Relaxed structures: GeO2

In GeO2, every Ge atom was replaced by Si, Ti or Sn. Each began in the structure of GeO2, and the atoms and the lattice relaxed within its symmetry.

GeO2 (Pbcn), relaxed in PBE (CP2K):
{"group": "Pbcn", "cell": {"a": 4.387, "b": 5.438, "c": 4.862}, "sites": [["Ge", "4c", 0, 0.1591, 0.75], ["O", "8d", 0.2323, 0.1115, 0.4222]]}

SiO2 (Pbcn), relaxed in PBEsol (our DFT code):
{"group": "Pbcn", "cell": {"a": 4.082, "b": 5.041, "c": 4.496}, "sites": [["O", "8d", 0.2316, 0.1172, 0.4198], ["Si", "4c", 0, 0.1521, 0.75]]}

SnO2 (Pbcn), relaxed in PBE (CP2K):
{"group": "Pbcn", "cell": {"a": 4.816, "b": 5.863, "c": 5.342}, "sites": [["O", "8d", 0.2309, 0.1047, 0.4233], ["Sn", "4c", 0, 0.1687, 0.75]]}

TiO2 (Pbcn), held on the lattice of GeO2, relaxed in PBEsol (our DFT code):
{"group": "Pbcn", "cell": {"a": 4.326, "b": 5.345, "c": 4.791}, "sites": [["O", "8d", 0.2361, 0.1096, 0.4229], ["Ti", "4c", 0, 0.1726, 0.75]]}
